Relaxed structures: Cs2LiAlI6

In Cs2LiAlI6, every Al atom was replaced by Sc, Ga or In. Each began in the structure of Cs2LiAlI6, and the atoms and the lattice relaxed within its symmetry.

Cs2LiGaI6 (P4/mmm), unstable to distortion according to a learned potential, relaxed in PBE (GPAW) (doubtful):
{"group": "P4/mmm", "cell": {"a": 5.895, "c": 12.083}, "sites": [["Cs", "2g", 0, 0, 0.2312], ["Ga", "1d", 0.5, 0.5, 0.5], ["I", "2e", 0, 0.5, 0.5], ["I", "2f", 0, 0.5, 0], ["I", "2h", 0.5, 0.5, 0.2754], ["Li", "1c", 0.5, 0.5, 0]]}
